Relaxed structures: AuSn

In AuSn, a fraction x of the Au atoms was replaced by Ag. Every composition used one cell of 16 atoms with 8 of these sites, and the atoms and the lattice relaxed.

Ag3Au5Sn8 (C2/m), relaxed in PBEsol (VASP):
{"group": "C2/m", "cell": {"a": 14.904, "b": 8.728, "c": 5.532, "beta": 90.02}, "sites": [["Ag", "2c", 0, 0, 0.5], ["Ag", "4e", 0.25, 0.25, 0], ["Au", "2a", 0, 0, 0], ["Au", "2b", 0, 0.5, 0], ["Au", "2d", 0, 0.5, 0.5], ["Au", "4f", 0.25, 0.25, 0.5], ["Sn", "4i", 0.1679, 0.5, 0.7463], ["Sn", "4i", 0.168, 0, 0.7479], ["Sn", "8j", 0.0819, 0.2503, 0.2522]]}

AgAuSn2 (Pnnm), relaxed in r2SCAN (VASP):
{"group": "Pnnm", "cell": {"a": 5.586, "b": 7.454, "c": 4.428}, "sites": [["Ag", "2a", 0, 0, 0], ["Au", "2d", 0, 0.5, 0.5], ["Sn", "4g", 0.2498, 0.8394, 0.5]]}

AgAuSn2 (Pnnm), relaxed in PBEsol (VASP):
{"group": "Pnnm", "cell": {"a": 5.526, "b": 7.413, "c": 4.387}, "sites": [["Ag", "2a", 0, 0, 0], ["Au", "2d", 0, 0.5, 0.5], ["Sn", "4g", 0.2497, 0.8383, 0.5]]}

Ag3AuSn4 (Cmce), relaxed in PBEsol (VASP):
{"group": "Cmce", "cell": {"a": 8.619, "b": 15.111, "c": 5.521}, "sites": [["Ag", "4a", 0, 0, 0], ["Ag", "8c", 0.25, 0.25, 0], ["Au", "4b", 0, 0, 0.5], ["Sn", "8e", 0.25, 0.0841, 0.25], ["Sn", "8f", 0, 0.1652, 0.7498]]}

AgSn (P63/mmc), relaxed in r2SCAN (VASP):
{"group": "P6_3/mmc", "cell": {"a": 4.382, "c": 5.573}, "sites": [["Ag", "2a", 0, 0, 0], ["Sn", "2c", "1/3", "2/3", 0.25]]}

AgSn (P63/mmc), relaxed in PBEsol (VASP):
{"group": "P6_3/mmc", "cell": {"a": 4.34, "c": 5.513}, "sites": [["Ag", "2a", 0, 0, 0], ["Sn", "2d", "1/3", "2/3", 0.75]]}
